Relaxed structures: Mg4Sn3

Shear strain was applied to Mg4Sn3 between [100] and [010]. The strain is the decrease of the right angle between them, in hundredths of a radian. Indices refer to the conventional cell of the ordered crystal (Immm). On the cubic axes of the simpler crystal in which Mg and Sn aren't told apart, [010] is of the type <100> and [100] is of the type <110>. Only the atoms relaxed in the strained cells.

Mg4Sn3 (Immm), relaxed in PBEsol (our DFT code):
{"group": "Immm", "cell": {"a": 3.257, "b": 4.312, "c": 22.986}, "sites": [["Mg", "4i", 0, 0, 0.2864], ["Mg", "4i", 0, 0, 0.4273], ["Sn", "2a", 0, 0, 0], ["Sn", "4i", 0, 0, 0.1492]]}

Mg4Sn3 (Immm), relaxed in optB88-vdW (VASP):
{"group": "Immm", "cell": {"a": 3.307, "b": 4.338, "c": 23.268}, "sites": [["Mg", "4i", 0, 0, 0.2862], ["Mg", "4i", 0, 0, 0.4271], ["Sn", "2a", 0, 0, 0], ["Sn", "4i", 0, 0, 0.1505]]}

Mg4Sn3 (Immm), relaxed in HSE06 (our DFT code):
{"group": "Immm", "cell": {"a": 3.395, "b": 4.32, "c": 22.354}, "sites": [["Mg", "4i", 0, 0, 0.2875], ["Mg", "4i", 0, 0, 0.4281], ["Sn", "2a", 0, 0, 0], ["Sn", "4i", 0, 0, 0.1483]]}

Mg4Sn3 (Immm), +1.8% shear strain between [100] and [010], relaxed in r2SCAN (our DFT code):
{"group": "C2/m", "cell": {"a": 5.382, "b": 22.994, "c": 3.271, "beta": 126.39}, "sites": [["Mg", "4g", 0, 0.2868, 0], ["Mg", "4g", 0, 0.4274, 0], ["Sn", "2a", 0, 0, 0], ["Sn", "4g", 0, 0.15, 0]]}

Mg4Sn3 (Immm), +1.8% shear strain between [100] and [010], relaxed in PBEsol (our DFT code):
{"group": "C2/m", "cell": {"a": 5.357, "b": 22.983, "c": 3.259, "beta": 126.43}, "sites": [["Mg", "4g", 0, 0.2864, 0], ["Mg", "4g", 0, 0.4273, 0], ["Sn", "2a", 0, 0, 0], ["Sn", "4g", 0, 0.1491, 0]]}

Mg4Sn3 (Immm), +1.8% shear strain between [100] and [010], relaxed in HSE06 (our DFT code):
{"group": "C2/m", "cell": {"a": 5.447, "b": 22.358, "c": 3.394, "beta": 127.51}, "sites": [["Mg", "4g", 0, 0.2875, 0], ["Mg", "4g", 0, 0.4282, 0], ["Sn", "2a", 0, 0, 0], ["Sn", "4g", 0, 0.1483, 0]]}

Mg4Sn3 (Immm), +3.6% shear strain between [100] and [010], relaxed in r2SCAN (our DFT code):
{"group": "C2/m", "cell": {"a": 5.335, "b": 22.994, "c": 3.272, "beta": 125.73}, "sites": [["Mg", "4g", 0, 0.2867, 0], ["Mg", "4g", 0, 0.4274, 0], ["Sn", "2a", 0, 0, 0], ["Sn", "4g", 0, 0.15, 0]]}

Mg4Sn3 (Immm), +3.6% shear strain between [100] and [010], relaxed in PBEsol (our DFT code):
{"group": "C2/m", "cell": {"a": 5.311, "b": 22.983, "c": 3.259, "beta": 125.77}, "sites": [["Mg", "4g", 0, 0.2864, 0], ["Mg", "4g", 0, 0.4273, 0], ["Sn", "2a", 0, 0, 0], ["Sn", "4g", 0, 0.149, 0]]}

Mg4Sn3 (Immm), +3.6% shear strain between [100] and [010], relaxed in HSE06 (our DFT code):
{"group": "C2/m", "cell": {"a": 5.399, "b": 22.358, "c": 3.395, "beta": 126.87}, "sites": [["Mg", "4g", 0, 0.2876, 0], ["Mg", "4g", 0, 0.4282, 0], ["Sn", "2a", 0, 0, 0], ["Sn", "4g", 0, 0.1483, 0]]}

Mg4Sn3 (Immm), +5.4% shear strain between [100] and [010], relaxed in r2SCAN (our DFT code):
{"group": "C2/m", "cell": {"a": 5.288, "b": 22.994, "c": 3.272, "beta": 125.07}, "sites": [["Mg", "4g", 0, 0.2867, 0], ["Mg", "4g", 0, 0.4274, 0], ["Sn", "2a", 0, 0, 0], ["Sn", "4g", 0, 0.1499, 0]]}

Mg4Sn3 (Immm), +5.4% shear strain between [100] and [010], relaxed in PBEsol (our DFT code):
{"group": "C2/m", "cell": {"a": 5.264, "b": 22.983, "c": 3.26, "beta": 125.1}, "sites": [["Mg", "4g", 0, 0.2864, 0], ["Mg", "4g", 0, 0.4273, 0], ["Sn", "2a", 0, 0, 0], ["Sn", "4g", 0, 0.1489, 0]]}

Mg4Sn3 (Immm), +5.4% shear strain between [100] and [010], relaxed in optB88-vdW (VASP):
{"group": "C2/m", "cell": {"a": 5.312, "b": 23.276, "c": 3.308, "beta": 125.35}, "sites": [["Mg", "4g", 0, 0.2861, 0], ["Mg", "4g", 0, 0.4271, 0], ["Sn", "2a", 0, 0, 0], ["Sn", "4g", 0, 0.1502, 0]]}

Mg4Sn3 (Immm), +5.4% shear strain between [100] and [010], relaxed in HSE06 (our DFT code):
{"group": "C2/m", "cell": {"a": 5.351, "b": 22.358, "c": 3.395, "beta": 126.22}, "sites": [["Mg", "4g", 0, 0.2876, 0], ["Mg", "4g", 0, 0.4282, 0], ["Sn", "2a", 0, 0, 0], ["Sn", "4g", 0, 0.1483, 0]]}
